Orthorhombic Ru5Ir3Ag2 from first principles

Ru5Ir3Ag2 was derived from Co5Pt3Ag2 (Cmmm; itself made from CoPt by substitution) by replacing Co by Ru, then replacing Pt by Ir.

How was it computed?
Structure relaxed by PBE in a DFT program. Also run on that structure: r2SCAN. Relaxed separately: the machine-learned potential PET-OMat-S.

Computing times, on virtual CPUs of a shared Intel Xeon (Granite Rapids) server
Method | k-points | One run
PBE | 8×8×8 | 83 s on 12 CPUs
r2SCAN | 8×8×8 | 2.1 min on 6 CPUs
PET-OMat-S | n/a | under 1 s on 1 CPU
One run is the wall time to compute the 10-atom cell from scratch, at fixed geometry with those k-points, plus any analysis of its bands, orbitals and charges, which differs between methods.

The density of states is a broadened average over interpolated bands, and can be 20% or more from the value at the Fermi level itself. The spins were started parallel, and another order may lie lower.

What does the calculation predict?
Property | Method and value
Formation energy (eV/atom) | PBE gives 0.397, PET-OMat-S gives 0.402
Spin moment per atom (μB) | PBE gives 0.16, r2SCAN gives 0.49
Volume per atom (Å³) | PBE gives 14.73, PET-OMat-S gives 14.72
Bulk modulus (GPa) | PET-OMat-S gives 234
Density of states at E_F (states/eV per atom) | PBE gives 1.27, r2SCAN gives 0.99

It has no band gap in PBE, and the states at the Fermi level are mainly Ru d and Ir d.

What is known of its stability?
At 0 K, PET-OMat-S finds a vibration that is very soft or unstable. In PBE it is unstable against its elements.

Where are the atoms?
The crystal is orthorhombic (Cmmm). Its primitive cell in extended XYZ format, in Å:
10
Lattice="0 0 -3.8959 -3.879 0 0 -1.9395 9.7475 0" pbc="T T T"
Ru -3.879 3.984 0
Ru -1.94 1.907 0
Ru 0 0 0
Ru -3.879 7.84 0
Ru -1.94 5.764 0
Ag -3.879 1.976 -1.948
Ag -1.94 7.772 -1.948
Ir -1.94 3.993 -1.948
Ir -1.94 0 -1.948
Ir -3.879 5.754 -1.948